Relaxed structures: ScIn3Al2N6

One point defect at a time was put into ScIn3Al2N6: N vacancy (next to 3 Al and 1 In); N vacancy (next to 1 In and 3 Sc); Al-on-In antisite (site 3 of 3). The perfect cell has 36 atoms. Its lattice was held, and the atoms relaxed.

ScIn3Al2N6 (P3m1), relaxed in PBE (VASP):
{"group": "P3m1", "cell": {"a": 3.415, "c": 16.606}, "sites": [["Al", "1b", "1/3", "2/3", 0.0035], ["Al", "1b", "1/3", "2/3", 0.3297], ["In", "1a", 0, 0, 0.1651], ["In", "1a", 0, 0, 0.4914], ["In", "1b", "1/3", "2/3", 0.6714], ["N", "1a", 0, 0, 0.2986], ["N", "1a", 0, 0, 0.6226], ["N", "1a", 0, 0, 0.971], ["N", "1b", "1/3", "2/3", 0.1168], ["N", "1b", "1/3", "2/3", 0.4432], ["N", "1b", "1/3", "2/3", 0.8034], ["Sc", "1a", 0, 0, 0.8433]]}

A neutral N vacancy (next to 3 Al and 1 In) in ScIn3Al2N6 (P3m1), 36-atom cell, spin-polarized, relaxed in PBE (VASP):
{"group": "P31m", "cell": {"a": 5.916, "c": 16.606}, "sites": [["Al", "3c", 0, 0.6138, 0.3281], ["Al", "3c", 0, 0.6751, 0.0052], ["In", "1a", 0, 0, 0.1874], ["In", "1a", 0, 0, 0.4875], ["In", "2b", "1/3", "2/3", 0.1567], ["In", "2b", "1/3", "2/3", 0.4933], ["In", "3c", 0, 0.6687, 0.6719], ["N", "1a", 0, 0, 0.6191], ["N", "1a", 0, 0, 0.9701], ["N", "2b", "1/3", "2/3", 0.2935], ["N", "2b", "1/3", "2/3", 0.6227], ["N", "2b", "1/3", "2/3", 0.9748], ["N", "3c", 0, 0.6636, 0.4379], ["N", "3c", 0, 0.6648, 0.8047], ["N", "3c", 0, 0.6824, 0.119], ["Sc", "1a", 0, 0, 0.8428], ["Sc", "2b", "1/3", "2/3", 0.8459]]}

A neutral N vacancy (next to 1 In and 3 Sc) in ScIn3Al2N6 (P3m1), 36-atom cell, spin-polarized, relaxed in PBE (VASP):
{"group": "P31m", "cell": {"a": 5.916, "c": 16.606}, "sites": [["Al", "1a", 0, 0, 0.3295], ["Al", "1a", 0, 0, 0.9992], ["Al", "2b", "1/3", "2/3", 0.0025], ["Al", "2b", "1/3", "2/3", 0.3298], ["In", "1a", 0, 0, 0.6838], ["In", "2b", "1/3", "2/3", 0.6698], ["In", "3c", 0, 0.3317, 0.4925], ["In", "3c", 0, 0.3321, 0.1642], ["N", "1a", 0, 0, 0.1129], ["N", "1a", 0, 0, 0.4426], ["N", "2b", "1/3", "2/3", 0.1155], ["N", "2b", "1/3", "2/3", 0.4434], ["N", "2b", "1/3", "2/3", 0.8064], ["N", "3c", 0, 0.3272, 0.6242], ["N", "3c", 0, 0.3331, 0.2977], ["N", "3c", 0, 0.3392, 0.969], ["Sc", "3c", 0, 0.3301, 0.8436]]}

A neutral Al-on-In antisite (site 3 of 3) in ScIn3Al2N6 (P3m1), 36-atom cell, relaxed in PBE (VASP):
{"group": "P31m", "cell": {"a": 5.916, "c": 16.606}, "sites": [["Al", "1a", 0, 0, 0.0027], ["Al", "1a", 0, 0, 0.3307], ["Al", "1a", 0, 0, 0.6706], ["Al", "2b", "1/3", "2/3", 0.0005], ["Al", "2b", "1/3", "2/3", 0.3325], ["In", "2b", "1/3", "2/3", 0.6709], ["In", "3c", 0, 0.3289, 0.4959], ["In", "3c", 0, 0.3347, 0.165], ["N", "1a", 0, 0, 0.1167], ["N", "1a", 0, 0, 0.444], ["N", "1a", 0, 0, 0.7874], ["N", "2b", "1/3", "2/3", 0.1148], ["N", "2b", "1/3", "2/3", 0.4475], ["N", "2b", "1/3", "2/3", 0.8029], ["N", "3c", 0, 0.3025, 0.6291], ["N", "3c", 0, 0.3301, 0.9678], ["N", "3c", 0, 0.3345, 0.3], ["Sc", "3c", 0, 0.3274, 0.8387]]}
